Relaxed structures: Cu2HgGeS4

In Cu2HgGeS4, one Hg atom in 4 was replaced by Zn or Ga. All runs used one cell of 32 atoms, in which the atoms and the lattice relaxed.

Zn substituting for Hg in Cu2HgGeS4 (I-42m), 1 in 4, relaxed in r2SCAN (VASP):
{"group": "I-4m2", "cell": {"a": 7.705, "c": 21.08}, "sites": [["Cu", "16j", 0.2444, 0.2478, 0.8764], ["Ge", "4e", 0, 0, 0.2521], ["Ge", "4f", 0, 0.5, 0.0016], ["Hg", "2b", 0, 0, 0.5], ["Hg", "2c", 0, 0.5, 0.25], ["Hg", "2d", 0, 0.5, 0.75], ["S", "8i", 0, 0.2235, 0.1835], ["S", "8i", 0, 0.2279, 0.6807], ["S", "8i", 0, 0.2608, 0.9383], ["S", "8i", 0, 0.2743, 0.4315], ["Zn", "2a", 0, 0, 0]]}

Zn substituting for Hg in Cu2HgGeS4 (I-42m), 1 in 4, relaxed in PBEsol (VASP):
{"group": "I-4m2", "cell": {"a": 7.653, "c": 20.961}, "sites": [["Cu", "16j", 0.2446, 0.2479, 0.8764], ["Ge", "4e", 0, 0, 0.252], ["Ge", "4f", 0, 0.5, 0.0015], ["Hg", "2b", 0, 0, 0.5], ["Hg", "2c", 0, 0.5, 0.25], ["Hg", "2d", 0, 0.5, 0.75], ["S", "8i", 0, 0.2254, 0.1827], ["S", "8i", 0, 0.2299, 0.6799], ["S", "8i", 0, 0.259, 0.9375], ["S", "8i", 0, 0.2724, 0.4309], ["Zn", "2a", 0, 0, 0]]}

Zn substituting for Hg in Cu2HgGeS4 (I-42m), 1 in 4, relaxed in LDA (CP2K):
{"group": "I-4m2", "cell": {"a": 7.573, "c": 20.789}, "sites": [["Cu", "16j", 0.2446, 0.2479, 0.8764], ["Ge", "4e", 0, 0, 0.252], ["Ge", "4f", 0, 0.5, 0.0015], ["Hg", "2b", 0, 0, 0.5], ["Hg", "2c", 0, 0.5, 0.25], ["Hg", "2d", 0, 0.5, 0.75], ["S", "8i", 0, 0.2253, 0.1828], ["S", "8i", 0, 0.2297, 0.68], ["S", "8i", 0, 0.259, 0.9375], ["S", "8i", 0, 0.2727, 0.4309], ["Zn", "2a", 0, 0, 0]]}

Ga substituting for Hg in Cu2HgGeS4 (I-42m), 1 in 4, relaxed in r2SCAN (VASP):
{"group": "I-4m2", "cell": {"a": 7.764, "c": 20.961}, "sites": [["Cu", "16j", 0.2442, 0.2448, 0.876], ["Ga", "2a", 0, 0, 0], ["Ge", "4e", 0, 0, 0.2538], ["Ge", "4f", 0, 0.5, 0.0019], ["Hg", "2b", 0, 0, 0.5], ["Hg", "2c", 0, 0.5, 0.25], ["Hg", "2d", 0, 0.5, 0.75], ["S", "8i", 0, 0.2227, 0.1849], ["S", "8i", 0, 0.2298, 0.6794], ["S", "8i", 0, 0.2506, 0.938], ["S", "8i", 0, 0.2736, 0.4306]]}

Ga substituting for Hg in Cu2HgGeS4 (I-42m), 1 in 4, relaxed in PBEsol (VASP):
{"group": "I-4m2", "cell": {"a": 7.71, "c": 20.857}, "sites": [["Cu", "16j", 0.2446, 0.2449, 0.8761], ["Ga", "2a", 0, 0, 0], ["Ge", "4e", 0, 0, 0.2537], ["Ge", "4f", 0, 0.5, 0.002], ["Hg", "2b", 0, 0, 0.5], ["Hg", "2c", 0, 0.5, 0.25], ["Hg", "2d", 0, 0.5, 0.75], ["S", "8i", 0, 0.2248, 0.1839], ["S", "8i", 0, 0.2322, 0.6787], ["S", "8i", 0, 0.2504, 0.937], ["S", "8i", 0, 0.2713, 0.4299]]}

Ga substituting for Hg in Cu2HgGeS4 (I-42m), 1 in 4, relaxed in LDA (CP2K):
{"group": "I-4m2", "cell": {"a": 7.636, "c": 20.659}, "sites": [["Cu", "16j", 0.2445, 0.2453, 0.8761], ["Ga", "2a", 0, 0, 0], ["Ge", "4e", 0, 0, 0.2535], ["Ge", "4f", 0, 0.5, 0.0018], ["Hg", "2b", 0, 0, 0.5], ["Hg", "2c", 0, 0.5, 0.25], ["Hg", "2d", 0, 0.5, 0.75], ["S", "8i", 0, 0.2249, 0.1838], ["S", "8i", 0, 0.2317, 0.6788], ["S", "8i", 0, 0.252, 0.9368], ["S", "8i", 0, 0.2719, 0.4302]]}
